Relaxed structures: Ti2CN

Films of Ti2CN with (001) faces were cut to different thicknesses. Each has the bulk's composition, and bare surfaces. Indices refer to the conventional cell of the ordered crystal (Pmmn). On the cubic axes of the simpler crystal in which C and N aren't told apart, (001) is of the type {110}. The in-plane lattice was held at the bulk's, and all atoms relaxed.

Ti2CN (Pmmn), relaxed in PBEsol:
{"group": "Pmmn", "origin": 2, "cell": {"a": 3.002, "b": 4.245, "c": 6.018}, "sites": [["C", "2b", 0.25, 0.75, 0.373], ["N", "2b", 0.25, 0.75, 0.8775], ["Ti", "2a", 0.25, 0.25, 0.3757], ["Ti", "2a", 0.25, 0.25, 0.8718]]}

The (001) surface of Ti2CN (Pmmn), 6.0 Å film, relaxed in PBEsol:
8
Lattice="3.0015 0 0 0 4.2447 0 0 0 17.5223" pbc="T T F"
C 0 2.122 6.511
Ti 0 0 6.687
Ti 1.501 2.122 7.896
N 1.501 0 7.971
Ti 0 0 9.626
N 0 2.122 9.551
Ti 1.501 2.122 10.835
C 1.501 0 11.011

The (001) surface of Ti2CN (Pmmn), 12.0 Å film, relaxed in PBEsol:
16
Lattice="3.0015 0 0 0 4.2447 0 0 0 23.5403" pbc="T T F"
C 0 2.122 6.511
Ti 0 0 6.664
Ti 1.501 2.122 7.925
N 1.501 0 7.983
Ti 0 0 9.521
N 0 2.122 9.504
C 1.501 0 11.017
Ti 1.501 2.122 11.027
Ti 0 0 12.513
C 0 2.122 12.523
N 1.501 0 14.036
Ti 1.501 2.122 14.019
Ti 0 0 15.615
N 0 2.122 15.557
Ti 1.501 2.122 16.877
C 1.501 0 17.029

The (001) surface of Ti2CN (Pmmn), 18.1 Å film, relaxed in PBEsol:
24
Lattice="3.0015 0 0 0 4.2447 0 0 0 29.5583" pbc="T T F"
C 0 2.122 6.514
Ti 0 0 6.668
Ti 1.501 2.122 7.915
N 1.501 0 7.978
Ti 0 0 9.536
N 0 2.122 9.51
C 1.501 0 11.007
Ti 1.501 2.122 11.009
Ti 0 0 12.506
C 0 2.122 12.531
N 1.501 0 14.043
Ti 1.501 2.122 14.009
Ti 0 0 15.549
N 0 2.122 15.515
C 1.501 0 17.027
Ti 1.501 2.122 17.052
Ti 0 0 18.55
C 0 2.122 18.552
N 1.501 0 20.048
Ti 1.501 2.122 20.022
Ti 0 0 21.643
N 0 2.122 21.58
Ti 1.501 2.122 22.891
C 1.501 0 23.044
